Relaxed structures: Ag2In2S3Se

In Ag2In2S3Se, one In atom in 12 was replaced by Al, Ga or Cd. All runs used one cell of 48 atoms, in which the atoms and the lattice relaxed.

Ag2In2S3Se (C2), relaxed in r2SCAN+D4:
{"group": "C2", "cell": {"a": 12.844, "b": 5.889, "c": 5.975, "beta": 117.34}, "sites": [["Ag", "4c", 0.1345, 0.9981, 0.8657], ["In", "4c", 0.1252, 0.484, 0.3774], ["S", "2b", 0, 0.248, 0.5], ["S", "4c", 0.2482, 0.2318, 0.2639], ["Se", "2a", 0, 0.7418, 0]]}

Al substituting for In in Ag2In2S3Se (C2), 1 in 12, relaxed in r2SCAN:
48
Lattice="3.6894 -8.8547 5.2899 -3.6878 -8.8498 -5.2829 5.4353 0.0037 -10.6612" pbc="T T T"
S 3.047 -10.419 -12.074
S 2.94 -4.509 -12.046
Ag 1.192 -8.855 -11.314
Se 5.37 -1.509 -10.653
Se 5.425 -7.417 -10.65
Ag 3.366 -11.804 -9.947
Ag 3.331 -5.888 -9.934
S 1.522 -7.499 -9.167
In 6.014 -14.844 -8.661
In 6.007 -8.949 -8.653
In 6.02 -3.035 -8.673
S 4.093 -16.27 -7.995
S 4.077 -10.35 -7.981
S 4.048 -4.391 -7.994
In 2.122 -14.9 -7.372
In 2.155 -8.963 -7.251
In 2.099 -3.001 -7.318
S 6.627 -7.455 -6.764
S 0.24 -10.43 -6.672
S 0.267 -4.561 -6.699
Ag 4.735 -5.892 -6.054
Ag 4.761 -11.795 -5.992
Ag -1.654 -8.864 -6.017
Se 2.696 -13.396 -5.341
Se 2.745 -1.5 -5.32
Se 2.795 -7.553 -5.179
Ag 6.93 -8.868 -4.652
Ag 0.73 -5.947 -4.595
Ag 0.701 -11.784 -4.535
S 5.016 -10.352 -3.876
S -1.206 -7.462 -3.922
S 5.186 -4.516 -3.944
In 3.296 -14.88 -3.314
Al 3.312 -8.961 -3.302
In 3.299 -3.029 -3.309
S 1.33 -16.266 -2.699
S 1.517 -10.215 -2.694
S 1.366 -4.431 -2.646
In -0.587 -14.848 -2.012
In -0.509 -8.915 -2.034
In -0.589 -3.044 -2.007
S 3.895 -7.577 -1.592
Ag 2.106 -11.796 -0.777
Ag 2.109 -5.964 -0.725
Se 0.023 -13.328 -0.017
Ag 4.288 -8.851 0.592
S 2.457 -10.436 1.376
S 2.488 -4.515 1.365

Al substituting for In in Ag2In2S3Se (C2), 1 in 12, relaxed in PBEsol:
48
Lattice="3.7215 -8.7307 5.2459 -3.7196 -8.7249 -5.2376 5.343 0.0044 -10.474" pbc="T T T"
S 2.922 -10.274 -11.844
S 2.822 -4.44 -11.816
Ag 1.087 -8.732 -11.165
Se 5.332 -7.274 -10.462
Se 5.275 -1.45 -10.46
Ag 3.299 -11.641 -9.779
Ag 3.258 -5.802 -9.763
S 1.467 -7.392 -9.077
In 5.938 -14.631 -8.492
In 5.932 -8.823 -8.487
In 5.945 -2.999 -8.506
S 4.022 -16.073 -7.85
S 4.005 -10.239 -7.843
S 3.985 -4.378 -7.847
In 2.058 -14.686 -7.249
In 2.042 -2.968 -7.204
In 2.09 -8.832 -7.143
S 6.546 -7.351 -6.581
S 0.199 -4.503 -6.565
S 0.162 -10.273 -6.545
Ag -1.709 -8.736 -5.95
Ag 4.699 -11.623 -5.886
Ag 4.686 -5.813 -5.929
Se 2.652 -13.161 -5.244
Se 2.698 -1.443 -5.231
Se 2.746 -7.405 -5.089
Ag 0.664 -11.61 -4.477
Ag 6.89 -8.736 -4.519
Ag 0.688 -5.866 -4.515
S -1.219 -7.36 -3.912
S 5.169 -4.447 -3.886
S 5.003 -10.21 -3.822
In 3.265 -14.671 -3.243
Al 3.281 -8.839 -3.231
In 3.268 -2.987 -3.239
S 1.309 -16.078 -2.656
S 1.488 -10.116 -2.647
S 1.343 -4.406 -2.599
In -0.599 -14.641 -1.989
In -0.53 -8.795 -2.009
In -0.603 -3.001 -1.982
S 3.853 -7.467 -1.499
Ag 2.103 -11.63 -0.757
Ag 2.087 -5.875 -0.703
Se 0.032 -13.099 -0.018
Ag 4.294 -8.733 0.622
S 2.483 -10.291 1.34
S 2.519 -4.451 1.327

Al substituting for In in Ag2In2S3Se (C2), 1 in 12, relaxed in r2SCAN+D4:
48
Lattice="3.6712 -8.8126 5.2684 -3.6702 -8.8084 -5.262 5.4173 0.0035 -10.6244" pbc="T T T"
S 3.042 -10.375 -12.029
S 2.934 -4.491 -12.001
Ag 1.201 -8.815 -11.277
Se 5.405 -7.371 -10.613
Se 5.349 -1.491 -10.618
Ag 3.348 -11.748 -9.908
Ag 3.312 -5.86 -9.895
S 1.518 -7.469 -9.136
In 5.991 -14.773 -8.637
In 5.984 -8.906 -8.628
In 5.998 -3.019 -8.648
S 4.08 -16.198 -7.968
S 4.063 -10.306 -7.952
S 4.034 -4.371 -7.969
In 2.119 -14.828 -7.344
In 2.094 -2.985 -7.287
In 2.15 -8.921 -7.222
S 6.602 -7.423 -6.739
S 0.271 -4.545 -6.669
S 0.243 -10.386 -6.641
Ag 4.752 -11.74 -5.972
Ag -1.64 -8.826 -5.999
Ag 4.721 -5.864 -6.042
Se 2.688 -13.324 -5.323
Se 2.737 -1.482 -5.3
Se 2.787 -7.509 -5.161
Ag 6.893 -8.827 -4.635
Ag 0.727 -5.92 -4.572
Ag 0.696 -11.729 -4.509
S 4.994 -10.309 -3.867
S -1.201 -7.429 -3.914
S 5.165 -4.498 -3.938
In 3.282 -14.809 -3.306
Al 3.299 -8.918 -3.294
In 3.287 -3.013 -3.3
S 1.325 -16.193 -2.692
S 1.512 -10.167 -2.684
S 1.362 -4.413 -2.634
In -0.584 -14.777 -2.003
In -0.506 -8.869 -2.025
In -0.584 -3.028 -1.998
S 3.882 -7.544 -1.586
Ag 2.102 -11.744 -0.782
Ag 2.11 -5.941 -0.725
Se 0.021 -13.254 -0.018
Ag 4.262 -8.808 0.589
S 2.444 -10.391 1.364
S 2.476 -4.497 1.353

Al substituting for In in Ag2In2S3Se (C2), 1 in 12, relaxed in HSE06:
48
Lattice="3.6978 -8.897 5.2998 -3.6944 -8.8913 -5.2927 5.4454 0.0032 -10.6806" pbc="T T T"
S 3.051 -10.459 -12.107
S 2.95 -4.525 -12.079
Ag 1.162 -8.902 -11.33
Se 5.442 -7.484 -10.671
Se 5.387 -1.548 -10.672
Ag 3.401 -11.867 -9.97
Ag 3.372 -5.922 -9.955
S 1.524 -7.522 -9.172
In 6.031 -14.916 -8.666
In 6.025 -8.992 -8.659
In 6.035 -3.051 -8.676
S 4.099 -16.324 -8.008
S 4.085 -10.377 -7.997
S 4.058 -4.395 -8.005
In 2.12 -14.973 -7.391
In 2.158 -9.002 -7.275
In 2.101 -3.017 -7.345
S 6.646 -7.484 -6.789
S 0.243 -10.466 -6.706
S 0.267 -4.569 -6.731
Ag 4.726 -5.928 -6.052
Ag 4.74 -11.859 -6.008
Ag -1.676 -8.907 -6.017
Se 2.7 -13.487 -5.351
Se 2.747 -1.539 -5.333
Se 2.795 -7.61 -5.192
Ag 6.98 -8.915 -4.663
Ag 0.719 -11.843 -4.568
Ag 0.744 -5.975 -4.616
S 5.03 -10.394 -3.875
S -1.21 -7.49 -3.909
S 5.195 -4.53 -3.935
In 3.307 -14.95 -3.314
Al 3.321 -9.005 -3.302
In 3.309 -3.046 -3.311
S 1.338 -16.321 -2.699
S 1.517 -10.254 -2.701
S 1.366 -4.432 -2.658
In -0.588 -14.919 -2.021
In -0.511 -8.963 -2.043
In -0.593 -3.061 -2.016
S 3.903 -7.605 -1.6
Ag 2.089 -11.852 -0.765
Ag 2.083 -5.982 -0.726
Se 0.026 -13.42 -0.013
Ag 4.328 -8.901 0.597
S 2.463 -10.476 1.398
S 2.489 -4.529 1.387

Ga substituting for In in Ag2In2S3Se (C2), 1 in 12, relaxed in r2SCAN:
48
Lattice="3.6948 -8.8561 5.2927 -3.6946 -8.8527 -5.2872 5.4371 0.0032 -10.6634" pbc="T T T"
S 3.041 -10.424 -12.076
S 2.939 -4.511 -12.048
Ag 1.184 -8.861 -11.319
Se 5.429 -7.421 -10.654
Se 5.383 -1.513 -10.656
Ag 3.361 -11.808 -9.947
Ag 3.335 -5.892 -9.937
S 1.518 -7.499 -9.174
In 6.017 -14.847 -8.661
In 6.01 -8.951 -8.655
In 6.022 -3.038 -8.67
S 4.094 -16.272 -7.995
S 4.078 -10.352 -7.983
S 4.049 -4.393 -7.997
In 2.119 -14.906 -7.374
In 2.152 -8.967 -7.261
In 2.098 -2.998 -7.325
S 6.635 -7.459 -6.765
S 0.239 -10.436 -6.681
S 0.263 -4.557 -6.707
Ag 4.743 -5.897 -6.061
Ag 4.761 -11.803 -5.994
Ag -1.649 -8.867 -6.018
Se 2.692 -13.398 -5.345
Se 2.744 -1.503 -5.322
Se 2.78 -7.534 -5.196
Ag 6.957 -8.868 -4.652
Ag 0.712 -5.938 -4.6
Ag 0.688 -11.789 -4.541
S 5.043 -10.355 -3.893
S -1.211 -7.465 -3.921
S 5.189 -4.522 -3.946
In 3.298 -14.88 -3.318
Ga 3.308 -8.956 -3.315
In 3.301 -3.034 -3.313
S 1.335 -16.267 -2.694
S 1.503 -10.239 -2.693
S 1.364 -4.431 -2.648
In -0.588 -14.852 -2.013
In -0.512 -8.921 -2.034
In -0.591 -3.045 -2.005
S 3.902 -7.575 -1.567
Ag 2.102 -11.8 -0.767
Ag 2.113 -5.962 -0.729
Se 0.018 -13.332 -0.014
Ag 4.299 -8.854 0.609
S 2.461 -10.438 1.381
S 2.487 -4.52 1.366

Ga substituting for In in Ag2In2S3Se (C2), 1 in 12, relaxed in PBEsol:
48
Lattice="3.7246 -8.7303 5.2476 -3.724 -8.7262 -5.2411 5.3451 0.0037 -10.4769" pbc="T T T"
S 2.917 -10.277 -11.847
S 2.822 -4.441 -11.819
Ag 1.08 -8.735 -11.169
Se 5.337 -7.277 -10.467
Se 5.293 -1.454 -10.465
Ag 3.291 -11.641 -9.778
Ag 3.263 -5.806 -9.769
S 1.465 -7.39 -9.085
In 5.94 -14.633 -8.492
In 5.935 -8.824 -8.49
In 5.946 -3.002 -8.504
S 4.023 -16.073 -7.852
S 3.984 -4.379 -7.851
S 4.007 -10.24 -7.845
In 2.056 -14.69 -7.252
In 2.088 -8.834 -7.153
In 2.041 -2.963 -7.213
S 0.164 -10.28 -6.554
S 6.553 -7.354 -6.583
S 0.194 -4.495 -6.574
Ag -1.698 -8.735 -5.951
Ag 4.701 -11.627 -5.885
Ag 4.689 -5.818 -5.938
Se 2.649 -13.159 -5.249
Se 2.697 -1.446 -5.233
Se 2.731 -7.386 -5.106
Ag 0.653 -11.614 -4.48
Ag 6.92 -8.737 -4.523
Ag 0.672 -5.854 -4.523
S -1.221 -7.36 -3.91
S 5.169 -4.454 -3.89
S 5.029 -10.207 -3.839
In 3.267 -14.667 -3.249
Ga 3.275 -8.831 -3.245
In 3.269 -2.992 -3.244
S 1.314 -16.075 -2.649
S 1.476 -10.137 -2.645
S 1.341 -4.408 -2.601
In -0.6 -14.642 -1.99
In -0.532 -8.801 -2.008
In -0.604 -3.002 -1.981
S 3.859 -7.464 -1.476
Ag 2.092 -11.634 -0.746
Ag 2.092 -5.872 -0.706
Se 0.022 -13.101 -0.015
Ag 4.303 -8.73 0.638
S 2.487 -10.29 1.343
S 2.517 -4.455 1.329

Ga substituting for In in Ag2In2S3Se (C2), 1 in 12, relaxed in r2SCAN+D4:
48
Lattice="3.6746 -8.8123 5.2699 -3.6749 -8.8095 -5.265 5.4189 0.003 -10.6258" pbc="T T T"
S 3.039 -10.377 -12.029
S 2.934 -4.492 -12.001
Ag 1.195 -8.819 -11.28
Se 5.409 -7.373 -10.616
Se 5.363 -1.494 -10.619
Ag 3.342 -11.749 -9.906
Ag 3.316 -5.864 -9.897
S 1.516 -7.468 -9.143
In 5.993 -14.773 -8.636
In 5.987 -8.906 -8.629
In 6 -3.021 -8.645
S 4.081 -16.197 -7.967
S 4.065 -10.306 -7.954
S 4.034 -4.372 -7.97
In 2.116 -14.831 -7.346
In 2.094 -2.981 -7.294
In 2.147 -8.923 -7.23
S 6.609 -7.425 -6.74
S 0.268 -4.539 -6.677
S 0.243 -10.391 -6.649
Ag 4.751 -11.747 -5.974
Ag -1.632 -8.826 -5.999
Ag 4.727 -5.869 -6.049
Se 2.682 -13.322 -5.327
Se 2.737 -1.484 -5.302
Se 2.771 -7.487 -5.177
Ag 6.919 -8.825 -4.635
Ag 0.707 -5.909 -4.577
Ag 0.682 -11.733 -4.515
S 5.021 -10.308 -3.885
S -1.205 -7.431 -3.911
S 5.166 -4.504 -3.94
In 3.283 -14.806 -3.31
Ga 3.294 -8.911 -3.307
In 3.288 -3.018 -3.305
S 1.329 -16.19 -2.686
S 1.498 -10.19 -2.684
S 1.36 -4.413 -2.637
In -0.584 -14.777 -2.003
In -0.507 -8.873 -2.024
In -0.586 -3.028 -1.995
S 3.888 -7.541 -1.56
Ag 2.098 -11.745 -0.772
Ag 2.113 -5.937 -0.73
Se 0.016 -13.255 -0.015
Ag 4.271 -8.81 0.606
S 2.447 -10.39 1.368
S 2.473 -4.502 1.354

Ga substituting for In in Ag2In2S3Se (C2), 1 in 12, relaxed in HSE06:
48
Lattice="3.7012 -8.8984 5.3018 -3.6993 -8.8942 -5.2962 5.4481 0.0028 -10.6837" pbc="T T T"
S 3.046 -10.463 -12.109
S 2.951 -4.527 -12.082
Ag 1.155 -8.906 -11.335
Se 5.446 -7.488 -10.676
Se 5.401 -1.552 -10.676
Ag 3.397 -11.87 -9.97
Ag 3.377 -5.927 -9.959
S 1.521 -7.522 -9.18
In 6.033 -14.92 -8.666
In 6.028 -8.994 -8.663
In 6.037 -3.054 -8.675
S 4.1 -16.326 -8.009
S 4.087 -10.379 -8
S 4.06 -4.399 -8.008
In 2.119 -14.976 -7.392
In 2.102 -3.016 -7.352
In 2.155 -9.006 -7.286
S 6.653 -7.488 -6.792
S 0.242 -10.472 -6.714
S 0.263 -4.563 -6.738
Ag 4.735 -5.931 -6.059
Ag 4.743 -11.866 -6.011
Ag -1.672 -8.909 -6.018
Se 2.699 -13.487 -5.355
Se 2.747 -1.542 -5.335
Se 2.782 -7.591 -5.211
Ag 7.006 -8.915 -4.666
Ag 0.708 -11.851 -4.575
Ag 0.727 -5.967 -4.622
S 5.059 -10.398 -3.892
S -1.215 -7.493 -3.908
S 5.197 -4.535 -3.937
In 3.309 -14.95 -3.318
Ga 3.316 -9 -3.314
In 3.31 -3.051 -3.315
S 1.342 -16.322 -2.695
S 1.5 -10.279 -2.701
S 1.365 -4.434 -2.661
In -0.589 -14.923 -2.022
In -0.516 -8.969 -2.043
In -0.594 -3.062 -2.015
S 3.909 -7.599 -1.575
Ag 2.082 -11.857 -0.755
Ag 2.085 -5.98 -0.728
Se 0.02 -13.424 -0.011
Ag 4.338 -8.904 0.612
S 2.466 -10.477 1.402
S 2.487 -4.533 1.389

Cd substituting for In in Ag2In2S3Se (C2), 1 in 12, relaxed in r2SCAN:
48
Lattice="3.7264 -8.8404 5.3003 -3.7264 -8.845 -5.3081 5.4667 -0.0047 -10.6809" pbc="T T T"
S 2.934 -10.412 -12.067
S 2.979 -4.527 -12.078
Ag 1.045 -8.856 -11.372
Se 5.468 -13.319 -10.678
Ag 3.359 -11.809 -9.965
Ag 3.374 -5.907 -9.959
S 1.482 -7.465 -9.277
In 6.051 -14.849 -8.673
In 6.054 -8.94 -8.677
In 6.047 -3.046 -8.662
S 4.087 -16.221 -8.027
S 4.099 -10.328 -8.024
S 4.12 -4.46 -7.997
In 2.161 -3.043 -7.393
In 2.126 -14.844 -7.335
In 2.159 -8.905 -7.349
S 0.264 -10.427 -6.756
S 6.717 -7.478 -6.766
S 0.236 -4.5 -6.739
Ag 4.852 -11.772 -6.057
Ag 4.794 -5.972 -6.055
Ag -1.58 -8.849 -6.015
Se 2.75 -13.289 -5.351
Se 2.713 -7.417 -5.349
Se 2.702 -1.545 -5.342
Ag 7.112 -8.882 -4.658
Ag 0.653 -5.91 -4.661
Ag 0.629 -11.803 -4.63
S 5.267 -10.435 -3.972
S 5.223 -4.538 -3.957
S -1.227 -7.466 -3.899
In 3.321 -14.815 -3.342
Cd 3.314 -8.968 -3.307
In 3.322 -3.059 -3.341
S 1.38 -16.216 -2.657
S 1.311 -10.373 -2.675
S 1.365 -4.451 -2.678
In -0.58 -14.829 -2.014
In -0.585 -8.98 -2.01
In -0.577 -3.051 -2.011
S 3.979 -7.444 -1.388
Ag 2.084 -11.77 -0.735
Ag 2.112 -5.918 -0.725
Se -0.005 -7.424 -0.01
Se 0.036 -1.528 -0.012
Ag 4.364 -8.817 0.686
S 2.501 -10.41 1.387
S 2.479 -4.525 1.387

Cd substituting for In in Ag2In2S3Se (C2), 1 in 12, relaxed in PBEsol:
48
Lattice="3.7551 -8.7379 5.2479 -3.7553 -8.7424 -5.2552 5.3603 -0.0043 -10.4704" pbc="T T T"
S 2.81 -10.288 -11.815
S 2.851 -4.476 -11.825
Ag 0.95 -8.752 -11.189
Se 5.361 -13.131 -10.467
Ag 3.28 -11.669 -9.778
Ag 3.29 -5.84 -9.768
S 1.427 -7.378 -9.154
In 5.962 -14.681 -8.485
In 5.963 -8.836 -8.49
In 5.958 -3.011 -8.477
S 4.006 -16.074 -7.867
S 4.018 -10.246 -7.864
S 4.036 -4.441 -7.842
In 2.085 -3.005 -7.267
In 2.05 -14.678 -7.204
In 2.09 -8.802 -7.209
S 0.185 -10.303 -6.604
S 6.608 -7.389 -6.564
S 0.159 -4.445 -6.59
Ag 4.775 -11.645 -5.938
Ag -1.64 -8.749 -5.943
Ag 4.724 -5.886 -5.925
Se 2.694 -13.104 -5.247
Se 2.667 -7.302 -5.229
Se 2.652 -1.488 -5.238
Ag 0.62 -5.837 -4.57
Ag 0.596 -11.673 -4.547
Ag 7.057 -8.777 -4.523
S 5.223 -10.306 -3.907
S -1.23 -7.379 -3.892
S 5.198 -4.482 -3.89
In 3.285 -14.644 -3.258
In 3.29 -3.022 -3.26
Cd 3.281 -8.867 -3.228
S 1.352 -16.067 -2.604
S 1.3 -10.282 -2.628
S 1.339 -4.433 -2.626
In -0.603 -14.661 -1.988
In -0.595 -8.877 -1.99
In -0.597 -3.014 -1.991
S 3.922 -7.366 -1.309
Ag 2.061 -11.638 -0.71
Ag 2.086 -5.844 -0.706
Se -0.004 -7.302 -0.013
Se 0.031 -1.473 -0.012
Ag 4.365 -8.715 0.72
S 2.524 -10.285 1.342
S 2.501 -4.473 1.346

Cd substituting for In in Ag2In2S3Se (C2), 1 in 12, relaxed in r2SCAN+D4:
48
Lattice="3.7079 -8.7961 5.2792 -3.708 -8.8009 -5.2871 5.4503 -0.0046 -10.646" pbc="T T T"
S 2.929 -10.362 -12.021
S 2.976 -4.508 -12.031
Ag 1.05 -8.813 -11.336
Se 5.452 -13.241 -10.642
Ag 3.344 -11.751 -9.929
Ag 3.358 -5.877 -9.92
S 1.479 -7.432 -9.248
In 6.033 -8.893 -8.652
In 6.03 -14.774 -8.648
In 6.026 -3.029 -8.638
S 4.074 -16.143 -8.002
S 4.087 -10.279 -7.999
S 4.108 -4.44 -7.969
In 2.157 -3.026 -7.366
In 2.121 -14.77 -7.308
In 2.156 -8.859 -7.32
S 0.269 -10.38 -6.729
S 6.696 -7.445 -6.742
S 0.24 -4.48 -6.712
Ag 4.842 -11.714 -6.045
Ag -1.559 -8.805 -5.995
Ag 4.787 -5.946 -6.04
Se 2.742 -13.212 -5.336
Se 2.705 -7.371 -5.329
Se 2.691 -1.527 -5.324
Ag 0.622 -11.748 -4.613
Ag 7.082 -8.84 -4.643
Ag 0.645 -5.88 -4.641
S 5.244 -10.384 -3.965
S 5.202 -4.52 -3.951
S -1.221 -7.432 -3.888
In 3.308 -14.739 -3.336
Cd 3.299 -8.923 -3.3
In 3.309 -3.044 -3.335
S 1.307 -10.325 -2.667
S 1.36 -4.433 -2.669
S 1.377 -16.137 -2.646
In -0.575 -14.752 -2.003
In -0.581 -8.934 -1.999
In -0.573 -3.035 -2
S 3.964 -7.413 -1.383
Ag 2.084 -11.712 -0.735
Ag 2.108 -5.89 -0.728
Se -0.006 -7.377 -0.01
Se 0.039 -1.509 -0.013
Ag 4.338 -8.773 0.689
S 2.489 -10.362 1.377
S 2.465 -4.507 1.376

Cd substituting for In in Ag2In2S3Se (C2), 1 in 12, relaxed in HSE06:
48
Lattice="3.722 -8.8982 5.3062 -3.7292 -8.9079 -5.3172 5.47 -0.0044 -10.6991" pbc="T T T"
S 2.935 -10.477 -12.102
S 2.986 -4.555 -12.114
Ag 1.024 -8.922 -11.385
Se 5.467 -13.443 -10.699
Ag 3.387 -11.889 -9.99
Ag 3.401 -5.956 -9.983
S 1.48 -7.509 -9.281
In 6.052 -14.954 -8.683
In 6.055 -9.002 -8.683
In 6.054 -3.068 -8.669
S 4.083 -16.31 -8.039
S 4.097 -10.377 -8.035
S 4.119 -4.469 -8.017
In 2.117 -14.942 -7.354
In 2.149 -8.969 -7.37
In 2.155 -3.066 -7.416
S 0.255 -10.486 -6.782
S 6.715 -7.52 -6.792
S 0.241 -4.531 -6.764
Ag 4.836 -11.861 -6.059
Ag 4.773 -6.003 -6.063
Ag -1.623 -8.916 -6.02
Se 2.746 -13.406 -5.361
Se 2.71 -7.489 -5.369
Se 2.705 -1.585 -5.356
Ag 7.134 -8.943 -4.67
Ag 0.672 -5.955 -4.67
Ag 0.652 -11.882 -4.642
S 5.268 -10.499 -3.972
S -1.231 -7.516 -3.894
S 5.224 -4.554 -3.949
In 3.317 -14.918 -3.345
Cd 3.318 -9.023 -3.307
In 3.327 -3.076 -3.339
S 1.371 -16.306 -2.668
S 1.31 -10.426 -2.678
S 1.366 -4.458 -2.684
In -0.594 -14.932 -2.027
In -0.59 -9.045 -2.021
In -0.583 -3.073 -2.026
S 3.979 -7.478 -1.402
Ag 2.055 -11.86 -0.737
Ag 2.09 -5.959 -0.721
Se -0.005 -7.506 -0.012
Se 0.028 -1.57 -0.011
Ag 4.385 -8.883 0.672
S 2.493 -10.472 1.4
S 2.475 -4.545 1.404
